Hexagonal GdHgTl from first principles

This crystal was built from GdAgPb (P63/mmc; itself made from GdCuPb by substitution) by replacing Ag by Hg, then replacing Pb by Tl.

Method
VASP relaxed the cell in PBE, with PBE PAW potentials (Gd, Hg, Tl_d), a 500 eV cutoff, Gaussian smearing of 0.1 eV. That geometry also served for r2SCAN (VASP). A copy was also relaxed with the machine-learned potential MACE-MPA-0.

Computing times, on virtual CPUs of a shared server
Method | k-points | One run
PBE (VASP) | 8×8×5 | 3.9 min on 16 CPUs
r2SCAN (VASP) | 8×8×5 | 12 min on 4 CPUs
MACE-MPA-0 | n/a | under 1 s on 1 CPU
One run is the wall time to compute the 6-atom cell from scratch, at fixed geometry with those k-points, plus any analysis of its bands, orbitals and charges, which differs between methods.

A machine-learned potential finds that this structure, once disturbed, distorts and gains at least 26 meV per atom. The density of states is a broadened average over interpolated bands, and can be 20% or more from the value at the Fermi level itself. The orbitals' densities at the program's own Fermi level add up to more than the PBE density of states. Two such values in three are over 10% too low, and some by half. PBE: Without U the 4f levels lie too near the Fermi level. r2SCAN: Without U the 4f levels lie too near the Fermi level. The spins were started parallel, and another order may lie lower.

Structure
Hexagonal, P63/mmc (No. 194), with a = 5.062 Å, c = 7.171 Å
Hg 2c (1/3, 2/3, 1/4)
Gd 2a (0, 0, 0)
Tl 2d (2/3, 1/3, 1/4)

Stability
At 0 K, MACE-MPA-0 finds it unstable, with imaginary vibration at the zone centre (down to 41i cm⁻¹).

Properties
Property | PBE | MACE-MPA-0 | r2SCAN
Formation energy (eV/atom) | −0.317 | −0.322 | n/a
Spin moment per atom (μB) | 2.47 | n/a | 2.56
Volume per atom (Å³) | 26.52 | 26.23 | n/a
Bulk modulus (GPa) | n/a | 47 | n/a
Density of states at E_F (states/eV per atom) | 1.14 | n/a | 0.47

It has no band gap in PBE, and the states at the Fermi level are mainly Gd f.